Relaxed structures: CsSbF6

In CsSbF6, every Cs atom was replaced by Li or Rb. Each began in the structure of CsSbF6, and the atoms and the lattice relaxed within its symmetry.

CsSbF6 (R-3), relaxed in PBE (SIESTA):
{"group": "R-3", "cell": {"a": 8.006, "c": 8.194}, "sites": [["Cs", "3b", 0, 0, 0.5], ["F", "18f", 0.0503, 0.2177, 0.141], ["Sb", "3a", 0, 0, 0]]}

LiSbF6 (R-3), unstable to distortion according to a learned potential, relaxed in PBEsol (VASP):
{"group": "R-3", "cell": {"a": 8.692, "c": 5.617}, "sites": [["F", "18f", 0.0149, 0.1773, 0.2153], ["Li", "3b", 0, 0, 0.5], ["Sb", "3a", 0, 0, 0]]}

LiSbF6 (R-3), unstable to distortion according to a learned potential, relaxed in PBE (SIESTA):
{"group": "R-3", "cell": {"a": 8.563, "c": 5.817}, "sites": [["F", "18f", 0.0191, 0.1852, 0.2146], ["Li", "3b", 0, 0, 0.5], ["Sb", "3a", 0, 0, 0]]}

RbSbF6 (R-3), relaxed in PBE (SIESTA):
{"group": "R-3", "cell": {"a": 7.818, "c": 7.836}, "sites": [["F", "18f", 0.0568, 0.2236, 0.1486], ["Rb", "3b", 0, 0, 0.5], ["Sb", "3a", 0, 0, 0]]}

RbSbF6 (R-3), held on the lattice of CsSbF6, relaxed in PBEsol (VASP):
{"group": "R-3", "cell": {"a": 7.919, "c": 8.077}, "sites": [["F", "18f", 0.0824, 0.2226, 0.1396], ["Rb", "3b", 0, 0, 0.5], ["Sb", "3a", 0, 0, 0]]}

RbSbF6 (R-3), held on the lattice of CsSbF6, relaxed in PBE (SIESTA):
{"group": "R-3", "cell": {"a": 8.007, "c": 8.193}, "sites": [["F", "18f", 0.0628, 0.221, 0.1417], ["Rb", "3b", 0, 0, 0.5], ["Sb", "3a", 0, 0, 0]]}
